Computed properties of Y2CoInGa (Cm)

Y2CoInGa was modelled from Y2CoGa2 (C2/m) by replacing 50% of the Ga by In in an ordered pattern.

Method
PBEsol: plane-wave DFT (VASP), gave the structure
PET-OMat-S: machine-learned potential, relaxed for itself
r2SCAN: meta-GGA DFT (VASP), at the PBEsol geometry

Computing times, on virtual CPUs of a shared Intel Xeon server
Method | k-points | One run
PBEsol (VASP) | 9×9×4 | 3.3 min on 12 CPUs
r2SCAN (VASP) | 9×9×4 | 12 min on 16 CPUs
PET-OMat-S | n/a | under 1 s on 1 CPU
One run is the wall time to compute the 10-atom cell from scratch, at fixed geometry with those k-points, plus any analysis of its bands, orbitals and charges, which differs between methods.

The cell's proportions changed by 27% as it relaxed. The properties listed below are for a state with no moment on Co. The density of states is a broadened average over interpolated bands, and can be 20% or more from the value at the Fermi level itself.

Structure
Monoclinic, Cm (No. 8), with a = 11.118 Å, b = 3.733 Å, c = 11.027 Å, β = 112.5°
Co 2a (0.6768, 0, 0.3085), 2a (0.3027, 0, 0.6813)
Ga 2a (0.6811, 0, 0.5581), 2a (0.4660, 0, 0.1117)
In 2a (0.3292, 0, 0.4441), 2a (0.5336, 0, 0.8935)
Y 2a (0.0044, 0, 0.6643), 2a (0.0081, 0, 0.3356), 2a (0.8041, 0, 0.8711), 2a (0.1941, 0, 0.1318)

Properties
Method | Formation energy (eV/atom) | Volume per atom (Å³) | Bulk modulus (GPa) | Density of states within 0.4 eV of E_F (states/eV per atom)
PBEsol | −0.470 | 21.14 | n/a | 0.75
PET-OMat-S | −0.438 | 22.16 | 67 | n/a
r2SCAN | n/a | n/a | n/a | 0.67

It has no band gap in PBEsol, and the states at the Fermi level are mainly Co d and Y d.

Stability
At 0 K, PET-OMat-S finds no imaginary vibration in a supercell of 40 atoms.